Relaxed structures: La3RuIn

In La3RuIn, one In atom in 6 was replaced by Mg, Ag or Pb. All runs used one cell of 30 atoms, in which the atoms and the lattice relaxed.

La3RuIn (R3c), relaxed in r2SCAN (VASP):
{"group": "R3c", "cell": {"a": 8.211, "c": 15.664}, "sites": [["In", "6a", 0, 0, 0.017], ["La", "18b", 0.0286, 0.4278, 0], ["Ru", "6a", 0, 0, 0.2096]]}

La3RuIn (R3c), relaxed in PBEsol (VASP):
{"group": "R3c", "cell": {"a": 8.162, "c": 15.021}, "sites": [["In", "6a", 0, 0, 0.0171], ["La", "18b", 0.033, 0.4251, 0.9999], ["Ru", "6a", 0, 0, 0.2096]]}

Mg substituting for In in La3RuIn (R3c), 1 in 6, relaxed in r2SCAN (VASP):
30
Lattice="-4.1121 7.1224 0 4.1121 7.1224 0 0 0 -15.6806" pbc="T T T"
Mg 0 0 -15.317
Ru 0 9.497 -14.979
La 1.504 7.81 -13.032
La -2.213 9.037 -13.032
La 0.709 11.643 -13.032
In 0 4.748 -12.792
Ru 0 0 -12.333
La -0.721 2.178 -10.453
La 2.586 5.409 -10.453
La -1.865 6.657 -10.453
In 0 9.497 -10.183
Ru 0 4.748 -9.785
La 1.516 3.042 -7.843
La -2.236 4.288 -7.843
La 0.719 6.915 -7.843
In 0 0 -7.578
Ru 0 9.497 -7.174
La -1.525 7.798 -5.243
La 2.234 9.025 -5.243
La -0.709 11.667 -5.243
In 0 4.748 -4.984
Ru 0 0 -4.559
La 0.705 2.184 -2.653
La -2.574 5.42 -2.653
La 1.868 6.641 -2.653
In 0 9.497 -2.361
Ru 0 4.748 -1.963
La -1.555 3.113 -0.018
La 2.194 4.22 -0.018
La -0.639 6.912 -0.018

Mg substituting for In in La3RuIn (R3c), 1 in 6, relaxed in PBEsol (VASP):
30
Lattice="-4.0877 7.0801 0 4.0877 7.0801 0 0 0 -15.0115" pbc="T T T"
Mg 0 0 -14.667
Ru 0 9.44 -14.357
La 1.435 7.734 -12.472
La -2.195 9.05 -12.472
La 0.76 11.536 -12.472
In 0 4.72 -12.259
Ru 0 0 -11.816
La -0.759 2.127 -10.006
La 2.625 5.359 -10.006
La -1.866 6.673 -10.006
In 0 9.44 -9.745
Ru 0 4.72 -9.38
La 1.46 3.007 -7.51
La -2.214 4.312 -7.51
La 0.754 6.841 -7.51
In 0 0 -7.251
Ru 0 9.44 -6.864
La -1.467 7.731 -5.014
La 2.214 9.024 -5.014
La -0.747 11.565 -5.014
In 0 4.72 -4.77
Ru 0 0 -4.362
La 0.753 2.142 -2.541
La -2.61 5.357 -2.541
La 1.856 6.662 -2.541
In 0 9.44 -2.254
Ru 0 4.72 -1.874
La -1.486 3.055 -0.015
La 2.185 4.266 -0.015
La -0.699 6.839 -0.015

Ag substituting for In in La3RuIn (R3c), 1 in 6, relaxed in r2SCAN (VASP):
30
Lattice="-4.0985 7.0987 0 4.0985 7.0987 0 0 0 -15.5778" pbc="T T T"
La -1.443 2.928 -15.569
La 2.284 4.385 -15.569
La -0.841 6.884 -15.569
Ag 0 0 -15.283
Ru 0 9.465 -14.962
La 1.496 7.746 -13.006
La -2.237 9.029 -13.006
La 0.741 11.62 -13.006
In 0 4.732 -12.728
Ru 0 0 -12.267
La -0.727 2.157 -10.395
La 2.594 5.391 -10.395
La -1.867 6.65 -10.395
In 0 9.465 -10.166
Ru 0 4.732 -9.715
La 1.516 3.037 -7.791
La -2.226 4.268 -7.791
La 0.711 6.893 -7.791
In 0 0 -7.53
Ru 0 9.465 -7.134
La -1.522 7.764 -5.187
La 2.234 8.998 -5.187
La -0.712 11.634 -5.187
In 0 4.732 -4.901
Ru 0 0 -4.498
La 0.748 2.169 -2.584
La -2.594 5.367 -2.584
La 1.846 6.662 -2.584
In 0 9.465 -2.337
Ru 0 4.732 -1.894

Ag substituting for In in La3RuIn (R3c), 1 in 6, relaxed in PBEsol (VASP):
30
Lattice="-4.0728 7.0544 0 4.0728 7.0544 0 0 0 -14.9318" pbc="T T T"
La -1.395 2.903 -14.92
La 2.257 4.395 -14.92
La -0.862 6.812 -14.92
Ag 0 0 -14.674
Ru 0 9.406 -14.33
La 1.448 7.677 -12.474
La -2.221 9.016 -12.474
La 0.773 11.524 -12.474
In 0 4.703 -12.201
Ru 0 0 -11.776
La -0.762 2.109 -9.96
La 2.627 5.34 -9.96
La -1.865 6.659 -9.96
In 0 9.406 -9.743
Ru 0 4.703 -9.314
La 1.458 3 -7.463
La -2.203 4.292 -7.463
La 0.746 6.817 -7.463
In 0 0 -7.213
Ru 0 9.406 -6.844
La -1.462 7.696 -4.97
La 2.212 8.995 -4.97
La -0.75 11.527 -4.97
In 0 4.703 -4.695
Ru 0 0 -4.316
La 0.775 2.117 -2.469
La -2.627 5.325 -2.469
La 1.852 6.667 -2.469
In 0 9.406 -2.245
Ru 0 4.703 -1.817

Pb substituting for In in La3RuIn (R3c), 1 in 6, relaxed in r2SCAN (VASP):
30
Lattice="-4.1023 7.1054 0 4.1023 7.1054 0 0 0 -15.7244" pbc="T T T"
Pb 0 0 -15.507
Ru 0 9.474 -15.058
La 1.523 7.773 -13.089
La -2.235 9.005 -13.089
La 0.712 11.644 -13.089
In 0 4.737 -12.849
Ru 0 0 -12.32
La -0.715 2.157 -10.451
La 2.592 5.408 -10.451
La -1.877 6.647 -10.451
In 0 9.474 -10.236
Ru 0 4.737 -9.813
La 1.518 3.035 -7.864
La -2.233 4.273 -7.864
La 0.715 6.903 -7.864
In 0 0 -7.58
Ru 0 9.474 -7.197
La -1.515 7.779 -5.253
La 2.225 9.01 -5.253
La -0.711 11.633 -5.253
In 0 4.737 -4.981
Ru 0 0 -4.565
La 0.705 2.175 -2.655
La -2.571 5.407 -2.655
La 1.866 6.628 -2.655
In 0 9.474 -2.359
Ru 0 4.737 -1.931
La -1.531 3.034 -0.005
La 2.24 4.263 -0.005
La -0.71 6.914 -0.005

Pb substituting for In in La3RuIn (R3c), 1 in 6, relaxed in PBEsol (VASP):
30
Lattice="-4.0796 7.066 0 4.0796 7.066 0 0 0 -15.0668" pbc="T T T"
Pb 0 0 -14.841
Ru 0 9.421 -14.427
La 1.467 7.715 -12.541
La -2.211 9.004 -12.541
La 0.744 11.545 -12.541
In 0 4.711 -12.31
Ru 0 0 -11.841
La -0.745 2.115 -10.018
La 2.621 5.363 -10.018
La -1.876 6.654 -10.018
In 0 9.421 -9.795
Ru 0 4.711 -9.409
La 1.464 3.002 -7.536
La -2.212 4.297 -7.536
La 0.748 6.833 -7.536
In 0 0 -7.261
Ru 0 9.421 -6.896
La -1.458 7.717 -5.03
La 2.205 9.011 -5.03
La -0.747 11.536 -5.03
In 0 4.711 -4.771
Ru 0 0 -4.375
La 0.738 2.13 -2.536
La -2.604 5.362 -2.536
La 1.866 6.64 -2.536
In 0 9.421 -2.26
Ru 0 4.711 -1.868
La -1.479 3.004 -0.005
La 2.217 4.283 -0.005
La -0.739 6.845 -0.005
